Relaxed structures: Fe6GaGe

One point defect at a time was put into Fe6GaGe: Ge-on-Fe antisite (site 2 of 2); N interstitial. The perfect cell has 24 atoms. Its lattice was held, and the atoms relaxed.

A neutral Ge-on-Fe antisite (site 2 of 2) in Fe6GaGe (P-6m2), 24-atom cell, spin-polarized, relaxed in r2SCAN:
24
Lattice="-2.5821 -4.4724 -4.221 2.5821 -4.4724 4.221 -5.1642 0 4.221" pbc="T T T"
Ga -2.564 -4.495 -0.099
Fe -1.345 -6.723 0.014
Fe -5.182 -4.443 0.034
Fe -0.019 -4.395 -0.017
Fe -1.297 -2.248 0.001
Fe -1.296 -8.12 2.094
Ge -5.209 -6.076 2.11
Fe -2.592 -6.005 2.123
Ge 0.003 -5.965 2.111
Fe 1.22 -3.762 2.127
Fe -6.405 -3.71 2.08
Ge -3.884 -3.721 2.111
Fe -1.26 -3.697 2.098
Fe 0.015 -1.594 2.062
Fe -5.154 -1.543 2.141
Ge -2.507 -1.396 2.111
Fe -3.777 -8.16 2.159
Fe -3.866 -6.697 4.22
Fe -1.368 -6.73 4.238
Ga 2.569 -4.465 4.221
Fe -0.014 -4.418 4.207
Fe -1.25 -2.26 4.221
Fe -3.908 -2.235 4.187
Ga -2.553 -4.476 4.32

A neutral Ge-on-Fe antisite (site 2 of 2) in Fe6GaGe (P-6m2), 24-atom cell, spin-polarized, relaxed in PBEsol:
24
Lattice="-2.5379 -4.3958 -4.1247 2.5379 -4.3958 4.1247 -5.0759 0 4.1247" pbc="T T T"
Ga -2.506 -4.422 -0.074
Fe -1.32 -6.624 0.021
Fe -5.067 -4.371 0.031
Fe -3.825 -2.21 0.001
Fe -1.245 -2.221 -0.001
Fe -6.329 -3.673 2.046
Fe -1.286 -3.632 2.048
Fe 0.011 -1.548 2.03
Fe -3.73 -8.027 2.095
Fe -1.281 -7.991 2.062
Ge -5.134 -5.988 2.066
Fe -2.573 -5.862 2.076
Ge 0.002 -5.862 2.062
Fe 1.203 -3.687 2.063
Ge -3.901 -3.609 2.062
Fe -5.06 -1.475 2.078
Ge -2.457 -1.351 2.059
Fe -3.775 -6.603 4.126
Fe -5.075 -4.374 4.123
Fe 0 -4.336 4.104
Fe -3.825 -2.218 4.094
Fe -1.24 -2.215 4.125
Ga -5.074 -0.001 4.125
Ga -2.5 -4.41 4.199

A neutral N interstitial in Fe6GaGe (P-6m2), 24-atom cell, spin-polarized, relaxed in r2SCAN:
{"group": "R3", "cell": {"a": 8.945, "c": 12.663}, "sites": [["Fe", "9b", 0.0002, 0.1606, 0.3369], ["Fe", "9b", 0.0003, 0.8281, 0.4975], ["Fe", "9b", 0.001, 0.8405, 0.1689], ["Fe", "9b", 0.1603, 0.0001, 0.0036], ["Fe", "9b", 0.1608, 0.4937, 0.343], ["Fe", "9b", 0.1613, 0.1599, 0.8365], ["Ga", "9b", 0.0011, 0.6647, 0.6682], ["Ge", "9b", 0.0047, 0.3351, 0.8383], ["N", "3a", 0, 0, 0.5876]]}

A neutral N interstitial in Fe6GaGe (P-6m2), 24-atom cell, spin-polarized, relaxed in PBEsol:
{"group": "R3", "cell": {"a": 8.792, "c": 12.374}, "sites": [["Fe", "9b", 0.0002, 0.1731, 0.6726], ["Fe", "9b", 0.0007, 0.162, 0.3364], ["Fe", "9b", 0.0012, 0.839, 0.1697], ["Fe", "9b", 0.1618, 0.1614, 0.8369], ["Fe", "9b", 0.1623, 0.0012, 0.0032], ["Fe", "9b", 0.1624, 0.6673, 0.1676], ["Ga", "9b", 0.001, 0.6657, 0.6695], ["Ge", "9b", 0.0024, 0.3347, 0.837], ["N", "3a", 0, 0, 0.588]]}
